Relaxed structures: Ag7Al3

In Ag7Al3, one Al atom in 9 (next to 12 Ag) was replaced by Zn, Sn or Pb. All runs used one cell of 30 atoms, in which the atoms and the lattice relaxed.

Ag7Al3 (P-1), relaxed in r2SCAN:
{"group": "P-1", "cell": {"a": 4.102, "b": 5.685, "c": 7.598, "alpha": 76.03, "beta": 74.53, "gamma": 90.0}, "sites": [["Ag", "1a", 0, 0, 0], ["Ag", "2i", 0.2025, 0.6138, 0.5946], ["Ag", "2i", 0.393, 0.1848, 0.2129], ["Ag", "2i", 0.4048, 0.6901, 0.191], ["Al", "1c", 0, 0.5, 0], ["Al", "2i", 0.1991, 0.1105, 0.6026]]}

Ag7Al3 (P-1), relaxed in HSE06:
{"group": "P-1", "cell": {"a": 4.173, "b": 5.691, "c": 7.662, "alpha": 74.44, "beta": 74.31, "gamma": 89.98}, "sites": [["Ag", "1a", 0, 0, 0], ["Ag", "2i", 0.203, 0.6173, 0.5937], ["Ag", "2i", 0.3922, 0.1805, 0.2149], ["Ag", "2i", 0.4049, 0.6871, 0.1906], ["Al", "1c", 0, 0.5, 0], ["Al", "2i", 0.1988, 0.1135, 0.6035]]}

Ag7Al3 (P-1), relaxed in HSE12s:
{"group": "P-1", "cell": {"a": 4.172, "b": 5.706, "c": 7.682, "alpha": 74.6, "beta": 74.35, "gamma": 89.98}, "sites": [["Ag", "1a", 0, 0, 0], ["Ag", "2i", 0.2026, 0.6149, 0.5945], ["Ag", "2i", 0.3929, 0.1834, 0.2134], ["Ag", "2i", 0.4045, 0.6893, 0.1912], ["Al", "1c", 0, 0.5, 0], ["Al", "2i", 0.1993, 0.1112, 0.6024]]}

Zn substituting for Al (next to 12 Ag) in Ag7Al3 (P-1), 1 in 9, relaxed in r2SCAN:
{"group": "P-1", "cell": {"a": 6.997, "b": 7.543, "c": 9.979, "alpha": 83.77, "beta": 88.71, "gamma": 71.1}, "sites": [["Ag", "1f", 0.5, 0, 0.5], ["Ag", "2i", 0.0233, 0.4055, 0.6364], ["Ag", "2i", 0.0855, 0.2147, 0.9027], ["Ag", "2i", 0.0956, 0.1889, 0.4055], ["Ag", "2i", 0.1674, 0.0017, 0.1663], ["Ag", "2i", 0.2385, 0.8117, 0.9279], ["Ag", "2i", 0.2462, 0.7868, 0.4304], ["Ag", "2i", 0.3067, 0.5938, 0.6974], ["Ag", "2i", 0.3572, 0.406, 0.9696], ["Ag", "2i", 0.4213, 0.2156, 0.2367], ["Ag", "2i", 0.4275, 0.1885, 0.7386], ["Al", "2i", 0.0293, 0.3977, 0.1371], ["Al", "2i", 0.1675, 0.9994, 0.6674], ["Al", "2i", 0.3083, 0.6048, 0.1956], ["Al", "2i", 0.3609, 0.398, 0.4703], ["Zn", "1d", 0.5, 0, 0]]}

Zn substituting for Al (next to 12 Ag) in Ag7Al3 (P-1), 1 in 9, relaxed in PBEsol:
{"group": "P-1", "cell": {"a": 6.943, "b": 7.494, "c": 9.908, "alpha": 84.07, "beta": 88.66, "gamma": 70.54}, "sites": [["Ag", "1f", 0.5, 0, 0.5], ["Ag", "2i", 0.0213, 0.4064, 0.6374], ["Ag", "2i", 0.0849, 0.2148, 0.9034], ["Ag", "2i", 0.0943, 0.1891, 0.4059], ["Ag", "2i", 0.1674, 0.0014, 0.1663], ["Ag", "2i", 0.2396, 0.8112, 0.9273], ["Ag", "2i", 0.2474, 0.7861, 0.4298], ["Ag", "2i", 0.3095, 0.5931, 0.6964], ["Ag", "2i", 0.3556, 0.4063, 0.9704], ["Ag", "2i", 0.4197, 0.216, 0.237], ["Ag", "2i", 0.4265, 0.1886, 0.739], ["Al", "2i", 0.0266, 0.3949, 0.1385], ["Al", "2i", 0.1672, 0.9996, 0.6675], ["Al", "2i", 0.3095, 0.6073, 0.1937], ["Al", "2i", 0.359, 0.3949, 0.4721], ["Zn", "1d", 0.5, 0, 0]]}

Zn substituting for Al (next to 12 Ag) in Ag7Al3 (P-1), 1 in 9, relaxed in HSE06:
{"group": "P-1", "cell": {"a": 7.043, "b": 7.596, "c": 10.059, "alpha": 83.91, "beta": 88.41, "gamma": 70.57}, "sites": [["Ag", "1f", 0.5, 0, 0.5], ["Ag", "2i", 0.0216, 0.4062, 0.6368], ["Ag", "2i", 0.0838, 0.2159, 0.9031], ["Ag", "2i", 0.0949, 0.1882, 0.4062], ["Ag", "2i", 0.1671, 0.0019, 0.1668], ["Ag", "2i", 0.2387, 0.8121, 0.9271], ["Ag", "2i", 0.2477, 0.7856, 0.4301], ["Ag", "2i", 0.3073, 0.5928, 0.697], ["Ag", "2i", 0.3561, 0.4068, 0.9698], ["Ag", "2i", 0.42, 0.2174, 0.2373], ["Ag", "2i", 0.4261, 0.1879, 0.7383], ["Al", "2i", 0.0291, 0.3972, 0.1377], ["Al", "2i", 0.1681, 0.9989, 0.6672], ["Al", "2i", 0.3095, 0.6062, 0.1948], ["Al", "2i", 0.3603, 0.3974, 0.4708], ["Zn", "1d", 0.5, 0, 0]]}

Sn substituting for Al (next to 12 Ag) in Ag7Al3 (P-1), 1 in 9, relaxed in r2SCAN:
{"group": "P-1", "cell": {"a": 7.049, "b": 7.656, "c": 10.025, "alpha": 85.03, "beta": 89.01, "gamma": 69.47}, "sites": [["Ag", "1f", 0.5, 0, 0.5], ["Ag", "2i", 0.0222, 0.4065, 0.6354], ["Ag", "2i", 0.0799, 0.22, 0.9003], ["Ag", "2i", 0.0957, 0.1909, 0.4055], ["Ag", "2i", 0.1619, 0.9963, 0.1723], ["Ag", "2i", 0.2321, 0.8087, 0.9265], ["Ag", "2i", 0.2451, 0.7865, 0.4322], ["Ag", "2i", 0.307, 0.5966, 0.6962], ["Ag", "2i", 0.3522, 0.4135, 0.971], ["Ag", "2i", 0.4216, 0.2157, 0.2414], ["Ag", "2i", 0.4256, 0.1969, 0.7318], ["Al", "2i", 0.0293, 0.3955, 0.1386], ["Al", "2i", 0.1668, 0.0005, 0.6639], ["Al", "2i", 0.3092, 0.6005, 0.1989], ["Al", "2i", 0.3604, 0.3989, 0.4713], ["Sn", "1d", 0.5, 0, 0]]}

Sn substituting for Al (next to 12 Ag) in Ag7Al3 (P-1), 1 in 9, relaxed in PBEsol:
{"group": "P-1", "cell": {"a": 6.994, "b": 7.588, "c": 9.955, "alpha": 85.09, "beta": 88.83, "gamma": 69.27}, "sites": [["Ag", "1f", 0.5, 0, 0.5], ["Ag", "2i", 0.0196, 0.4075, 0.6363], ["Ag", "2i", 0.0784, 0.2208, 0.901], ["Ag", "2i", 0.0944, 0.1906, 0.4064], ["Ag", "2i", 0.1619, 0.9966, 0.172], ["Ag", "2i", 0.234, 0.809, 0.9259], ["Ag", "2i", 0.2468, 0.7858, 0.4314], ["Ag", "2i", 0.3089, 0.5964, 0.6952], ["Ag", "2i", 0.35, 0.414, 0.972], ["Ag", "2i", 0.4199, 0.2162, 0.2417], ["Ag", "2i", 0.424, 0.1967, 0.733], ["Al", "2i", 0.0274, 0.3923, 0.1405], ["Al", "2i", 0.1669, 0.0009, 0.6643], ["Al", "2i", 0.3119, 0.6035, 0.197], ["Al", "2i", 0.3585, 0.3959, 0.4731], ["Sn", "1d", 0.5, 0, 0]]}

Sn substituting for Al (next to 12 Ag) in Ag7Al3 (P-1), 1 in 9, relaxed in HSE06:
{"group": "P-1", "cell": {"a": 7.088, "b": 7.701, "c": 10.111, "alpha": 85.29, "beta": 88.59, "gamma": 68.87}, "sites": [["Ag", "1f", 0.5, 0, 0.5], ["Ag", "2i", 0.021, 0.4075, 0.6359], ["Ag", "2i", 0.078, 0.2215, 0.9011], ["Ag", "2i", 0.0944, 0.1896, 0.4066], ["Ag", "2i", 0.1616, 0.9962, 0.1721], ["Ag", "2i", 0.2342, 0.8095, 0.926], ["Ag", "2i", 0.2475, 0.7844, 0.4312], ["Ag", "2i", 0.3087, 0.5965, 0.6956], ["Ag", "2i", 0.3506, 0.414, 0.9718], ["Ag", "2i", 0.4194, 0.2163, 0.2419], ["Ag", "2i", 0.4243, 0.1961, 0.7333], ["Al", "2i", 0.0278, 0.3939, 0.1399], ["Al", "2i", 0.167, 0.0007, 0.6638], ["Al", "2i", 0.3104, 0.6009, 0.1983], ["Al", "2i", 0.3593, 0.3976, 0.4722], ["Sn", "1d", 0.5, 0, 0]]}

Pb substituting for Al (next to 12 Ag) in Ag7Al3 (P-1), 1 in 9, relaxed in r2SCAN:
{"group": "P-1", "cell": {"a": 7.066, "b": 7.685, "c": 10.097, "alpha": 85.38, "beta": 88.52, "gamma": 68.95}, "sites": [["Ag", "1f", 0.5, 0, 0.5], ["Ag", "2i", 0.017, 0.4102, 0.6355], ["Ag", "2i", 0.0718, 0.2274, 0.8978], ["Ag", "2i", 0.0969, 0.19, 0.4079], ["Ag", "2i", 0.1603, 0.9927, 0.1772], ["Ag", "2i", 0.2273, 0.812, 0.9246], ["Ag", "2i", 0.2455, 0.7868, 0.4338], ["Ag", "2i", 0.3016, 0.5997, 0.6961], ["Ag", "2i", 0.3473, 0.4212, 0.9715], ["Ag", "2i", 0.4217, 0.2186, 0.2456], ["Ag", "2i", 0.4221, 0.2016, 0.7288], ["Al", "2i", 0.0348, 0.3906, 0.1385], ["Al", "2i", 0.1691, 0.0035, 0.6647], ["Al", "2i", 0.3163, 0.6003, 0.2002], ["Al", "2i", 0.3612, 0.4004, 0.4726], ["Pb", "1d", 0.5, 0, 0]]}

Pb substituting for Al (next to 12 Ag) in Ag7Al3 (P-1), 1 in 9, relaxed in PBEsol:
{"group": "P-1", "cell": {"a": 7.006, "b": 7.609, "c": 10.035, "alpha": 85.52, "beta": 88.33, "gamma": 68.72}, "sites": [["Ag", "1f", 0.5, 0, 0.5], ["Ag", "2i", 0.0148, 0.4108, 0.6364], ["Ag", "2i", 0.0701, 0.2286, 0.8989], ["Ag", "2i", 0.0952, 0.1897, 0.4086], ["Ag", "2i", 0.1606, 0.9924, 0.1769], ["Ag", "2i", 0.2293, 0.8122, 0.9239], ["Ag", "2i", 0.248, 0.7853, 0.4326], ["Ag", "2i", 0.3042, 0.5993, 0.6948], ["Ag", "2i", 0.3446, 0.4214, 0.9726], ["Ag", "2i", 0.4201, 0.2011, 0.7304], ["Ag", "2i", 0.4201, 0.2186, 0.2458], ["Al", "2i", 0.0323, 0.3869, 0.141], ["Al", "2i", 0.1685, 0.0034, 0.6646], ["Al", "2i", 0.3192, 0.6027, 0.1978], ["Al", "2i", 0.3586, 0.3969, 0.4746], ["Pb", "1d", 0.5, 0, 0]]}

Pb substituting for Al (next to 12 Ag) in Ag7Al3 (P-1), 1 in 9, relaxed in HSE06:
{"group": "P-1", "cell": {"a": 7.107, "b": 7.732, "c": 10.184, "alpha": 85.57, "beta": 88.17, "gamma": 68.4}, "sites": [["Ag", "1f", 0.5, 0, 0.5], ["Ag", "2i", 0.0153, 0.4112, 0.6363], ["Ag", "2i", 0.0698, 0.2288, 0.8991], ["Ag", "2i", 0.0952, 0.1891, 0.4091], ["Ag", "2i", 0.1596, 0.9933, 0.177], ["Ag", "2i", 0.2305, 0.8123, 0.924], ["Ag", "2i", 0.248, 0.7851, 0.4327], ["Ag", "2i", 0.3035, 0.5992, 0.6955], ["Ag", "2i", 0.3456, 0.4213, 0.9726], ["Ag", "2i", 0.4189, 0.2198, 0.2462], ["Ag", "2i", 0.4207, 0.2003, 0.7303], ["Al", "2i", 0.033, 0.3888, 0.1397], ["Al", "2i", 0.1692, 0.0034, 0.6646], ["Al", "2i", 0.3177, 0.6014, 0.1993], ["Al", "2i", 0.36, 0.3993, 0.4738], ["Pb", "1d", 0.5, 0, 0]]}

Pb substituting for Al (next to 12 Ag) in Ag7Al3 (P-1), 1 in 9, relaxed in HSE12s:
{"group": "P-1", "cell": {"a": 7.122, "b": 7.755, "c": 10.186, "alpha": 85.51, "beta": 88.4, "gamma": 68.58}, "sites": [["Ag", "1f", 0.5, 0, 0.5], ["Ag", "2i", 0.0173, 0.41, 0.6356], ["Ag", "2i", 0.0722, 0.2269, 0.8986], ["Ag", "2i", 0.0961, 0.19, 0.408], ["Ag", "2i", 0.1598, 0.9936, 0.1765], ["Ag", "2i", 0.2298, 0.8111, 0.925], ["Ag", "2i", 0.246, 0.7865, 0.4331], ["Ag", "2i", 0.3027, 0.599, 0.6961], ["Ag", "2i", 0.3474, 0.4199, 0.9715], ["Ag", "2i", 0.421, 0.2186, 0.2457], ["Ag", "2i", 0.4223, 0.2004, 0.7297], ["Al", "2i", 0.0342, 0.3903, 0.139], ["Al", "2i", 0.1688, 0.0032, 0.6644], ["Al", "2i", 0.3157, 0.6004, 0.1998], ["Al", "2i", 0.361, 0.4003, 0.4729], ["Pb", "1d", 0.5, 0, 0]]}
